Relaxed structures: HfTiNb2Si4

Biaxial strain was applied to HfTiNb2Si4 in the (100) plane. Positive strain is tensile. Indices refer to the conventional cell of the ordered crystal (Pm). The atoms and the rest of the lattice relaxed, so that the only stress is the imposed one.

HfTiNb2Si4 (Pm), -1.5% biaxial strain in the (100) plane, relaxed in r2SCAN (VASP):
{"group": "Pm", "cell": {"a": 5.124, "b": 3.661, "c": 6.492, "beta": 90.48}, "sites": [["Hf", "1b", 0.6267, 0.5, 0.6737], ["Nb", "1a", 0.1236, 0, 0.826], ["Nb", "1a", 0.3774, 0, 0.3278], ["Si", "1a", 0.6426, 0, 0.9664], ["Si", "1a", 0.8646, 0, 0.444], ["Si", "1b", 0.1339, 0.5, 0.5402], ["Si", "1b", 0.3588, 0.5, 0.0481], ["Ti", "1b", 0.8724, 0.5, 0.1738]]}

HfTiNb2Si4 (Pm), -1.5% biaxial strain in the (100) plane, relaxed in PBEsol (VASP):
{"group": "Pm", "cell": {"a": 5.106, "b": 3.646, "c": 6.451, "beta": 90.52}, "sites": [["Hf", "1b", 0.6272, 0.5, 0.6737], ["Nb", "1a", 0.1239, 0, 0.8261], ["Nb", "1a", 0.3765, 0, 0.3279], ["Si", "1a", 0.6445, 0, 0.9668], ["Si", "1a", 0.8629, 0, 0.4431], ["Si", "1b", 0.1352, 0.5, 0.5404], ["Si", "1b", 0.3569, 0.5, 0.0484], ["Ti", "1b", 0.8729, 0.5, 0.1735]]}

HfTiNb2Si4 (Pm), -0.75% biaxial strain in the (100) plane, relaxed in r2SCAN (VASP):
{"group": "Pm", "cell": {"a": 5.1, "b": 3.689, "c": 6.542, "beta": 90.48}, "sites": [["Hf", "1b", 0.6273, 0.5, 0.6748], ["Nb", "1a", 0.1244, 0, 0.825], ["Nb", "1a", 0.3768, 0, 0.3269], ["Si", "1a", 0.6426, 0, 0.9663], ["Si", "1a", 0.8645, 0, 0.4447], ["Si", "1b", 0.1344, 0.5, 0.5397], ["Si", "1b", 0.3585, 0.5, 0.0479], ["Ti", "1b", 0.8716, 0.5, 0.1748]]}

HfTiNb2Si4 (Pm), -0.75% biaxial strain in the (100) plane, relaxed in PBEsol (VASP):
{"group": "Pm", "cell": {"a": 5.082, "b": 3.674, "c": 6.5, "beta": 90.53}, "sites": [["Hf", "1b", 0.6278, 0.5, 0.6748], ["Nb", "1a", 0.1247, 0, 0.825], ["Nb", "1a", 0.3759, 0, 0.3269], ["Si", "1a", 0.6446, 0, 0.9668], ["Si", "1a", 0.8628, 0, 0.4437], ["Si", "1b", 0.1357, 0.5, 0.5399], ["Si", "1b", 0.3566, 0.5, 0.0482], ["Ti", "1b", 0.872, 0.5, 0.1745]]}

HfTiNb2Si4 (Pm), +0.75% biaxial strain in the (100) plane, relaxed in r2SCAN (VASP):
{"group": "Pm", "cell": {"a": 5.055, "b": 3.745, "c": 6.64, "beta": 90.48}, "sites": [["Hf", "1b", 0.6284, 0.5, 0.6769], ["Nb", "1a", 0.1257, 0, 0.8229], ["Nb", "1a", 0.3757, 0, 0.3249], ["Si", "1a", 0.6428, 0, 0.9664], ["Si", "1a", 0.8641, 0, 0.446], ["Si", "1b", 0.1354, 0.5, 0.5388], ["Si", "1b", 0.3578, 0.5, 0.0474], ["Ti", "1b", 0.8702, 0.5, 0.1768]]}

HfTiNb2Si4 (Pm), +0.75% biaxial strain in the (100) plane, relaxed in PBEsol (VASP):
{"group": "Pm", "cell": {"a": 5.037, "b": 3.73, "c": 6.599, "beta": 90.53}, "sites": [["Hf", "1b", 0.6291, 0.5, 0.677], ["Nb", "1a", 0.1262, 0, 0.8229], ["Nb", "1a", 0.3747, 0, 0.3249], ["Si", "1a", 0.6447, 0, 0.9669], ["Si", "1a", 0.8624, 0, 0.4451], ["Si", "1b", 0.1368, 0.5, 0.5389], ["Si", "1b", 0.3558, 0.5, 0.0477], ["Ti", "1b", 0.8703, 0.5, 0.1766]]}

HfTiNb2Si4 (Pm), +1.5% biaxial strain in the (100) plane, relaxed in r2SCAN (VASP):
{"group": "Pm", "cell": {"a": 5.034, "b": 3.773, "c": 6.69, "beta": 90.48}, "sites": [["Hf", "1b", 0.6289, 0.5, 0.678], ["Nb", "1a", 0.1263, 0, 0.8218], ["Nb", "1a", 0.3752, 0, 0.3239], ["Si", "1a", 0.6429, 0, 0.9666], ["Si", "1a", 0.8639, 0, 0.4468], ["Si", "1b", 0.1359, 0.5, 0.5382], ["Si", "1b", 0.3573, 0.5, 0.047], ["Ti", "1b", 0.8696, 0.5, 0.1778]]}

HfTiNb2Si4 (Pm), +1.5% biaxial strain in the (100) plane, relaxed in PBEsol (VASP):
{"group": "Pm", "cell": {"a": 5.015, "b": 3.757, "c": 6.648, "beta": 90.53}, "sites": [["Hf", "1b", 0.6298, 0.5, 0.6781], ["Nb", "1a", 0.1268, 0, 0.8218], ["Nb", "1a", 0.3741, 0, 0.3238], ["Si", "1a", 0.6448, 0, 0.967], ["Si", "1a", 0.8622, 0, 0.4459], ["Si", "1b", 0.1374, 0.5, 0.5382], ["Si", "1b", 0.3553, 0.5, 0.0474], ["Ti", "1b", 0.8695, 0.5, 0.1777]]}

HfTiNb2Si4 (Pm), +1.5% biaxial strain in the (100) plane, other dimensions held, relaxed in r2SCAN (VASP):
{"group": "Pm", "cell": {"a": 5.077, "b": 3.773, "c": 6.69, "beta": 90.49}, "sites": [["Hf", "1b", 0.6286, 0.5, 0.6771], ["Nb", "1a", 0.1259, 0, 0.8224], ["Nb", "1a", 0.3758, 0, 0.3246], ["Si", "1a", 0.6426, 0, 0.9662], ["Si", "1a", 0.8643, 0, 0.4464], ["Si", "1b", 0.1356, 0.5, 0.5388], ["Si", "1b", 0.3576, 0.5, 0.0473], ["Ti", "1b", 0.8697, 0.5, 0.1773]]}

HfTiNb2Si4 (Pm), +1.5% biaxial strain in the (100) plane, other dimensions held, relaxed in PBEsol (VASP):
{"group": "Pm", "cell": {"a": 5.059, "b": 3.757, "c": 6.648, "beta": 90.54}, "sites": [["Hf", "1b", 0.6294, 0.5, 0.6772], ["Nb", "1a", 0.1263, 0, 0.8225], ["Nb", "1a", 0.3748, 0, 0.3246], ["Si", "1a", 0.6445, 0, 0.9667], ["Si", "1a", 0.8625, 0, 0.4455], ["Si", "1b", 0.1371, 0.5, 0.5389], ["Si", "1b", 0.3556, 0.5, 0.0477], ["Ti", "1b", 0.8699, 0.5, 0.177]]}
